Relaxed structures: Sr2ZrNbO6

In Sr2ZrNbO6, every Zr atom was replaced by Sn, Hf or Pb. Each began in the structure of Sr2ZrNbO6, and the atoms and the lattice relaxed within its symmetry.

Sr2SnNbO6 (P4/mmm), unstable to distortion according to a learned potential, relaxed in LDA (VASP):
{"group": "P4/mmm", "cell": {"a": 5.689, "c": 4.006}, "sites": [["Nb", "1b", 0, 0, 0.5], ["O", "1a", 0, 0, 0], ["O", "1c", 0.5, 0.5, 0], ["O", "4k", 0.2491, 0.2491, 0.5], ["Sn", "1d", 0.5, 0.5, 0.5], ["Sr", "2f", 0, 0.5, 0]]}

Sr2HfNbO6 (P4/mmm), unstable to distortion according to a learned potential, relaxed in LDA (VASP):
{"group": "P4/mmm", "cell": {"a": 5.695, "c": 4.025}, "sites": [["Hf", "1d", 0.5, 0.5, 0.5], ["Nb", "1b", 0, 0, 0.5], ["O", "1a", 0, 0, 0], ["O", "1c", 0.5, 0.5, 0], ["O", "4k", 0.2471, 0.2471, 0.5], ["Sr", "2f", 0, 0.5, 0]]}

Sr2PbNbO6 (P4/mmm), unstable to distortion according to a learned potential, relaxed in LDA (VASP):
{"group": "P4/mmm", "cell": {"a": 5.941, "c": 4.122}, "sites": [["Nb", "1b", 0, 0, 0.5], ["O", "1a", 0, 0, 0], ["O", "1c", 0.5, 0.5, 0], ["O", "4k", 0.23, 0.23, 0.5], ["Pb", "1d", 0.5, 0.5, 0.5], ["Sr", "2f", 0, 0.5, 0]]}
